Computed properties of Hf2WNbO8 (Cmmm)

This crystal was modelled from Hf2WTiO8 (Cmmm; itself made from TiO2 by substitution) by replacing Ti by Nb.

Method
We optimised the atoms and lattice with plane-wave LDA in VASP, keeping the symmetry. For comparison we relaxed it with the machine-learned potential PET-OMat-S.

Computing times, on virtual CPUs of a shared server
Method | k-points | One run
LDA (VASP) | 6×6×5 | 2.6 min on 2 CPUs
PET-OMat-S | n/a | under 1 s on 1 CPU
One run is the wall time to compute the 12-atom cell from scratch, at fixed geometry with those k-points, plus any analysis of its bands, orbitals and charges, which differs between methods.

The density of states is a broadened average over interpolated bands, and can be 20% or more from the value at the Fermi level itself.

Structure
The crystal is orthorhombic (Cmmm). Its primitive cell in POSCAR format:
Hf2WNbO8
1.0
-3.438 3.364 0
3.438 3.364 0
0 0 -6.0799
O Nb Hf W
8 1 2 1
Direct
0.7019 0.7019 0
0.2 0.8 0.2551
0.8 0.2 0.2551
0.2981 0.2981 0
0.7047 0.7047 0.5
0.2 0.8 0.7449
0.8 0.2 0.7449
0.2953 0.2953 0.5
0 0 0
0.5 0.5 0.2503
0.5 0.5 0.7497
0 0 0.5

Properties
Method | Formation energy (eV/atom) | Volume per atom (Å³) | Bulk modulus (GPa) | Density of states within 0.4 eV of E_F (states/eV per atom)
LDA | −3.155 | 11.72 | n/a | 0.51
PET-OMat-S | n/a | 12.74 | 202 | n/a

It has no band gap in LDA, and the states at the Fermi level are mainly W d and Nb d.

Stability
At 0 K, PET-OMat-S finds no imaginary vibration in a supercell of 48 atoms.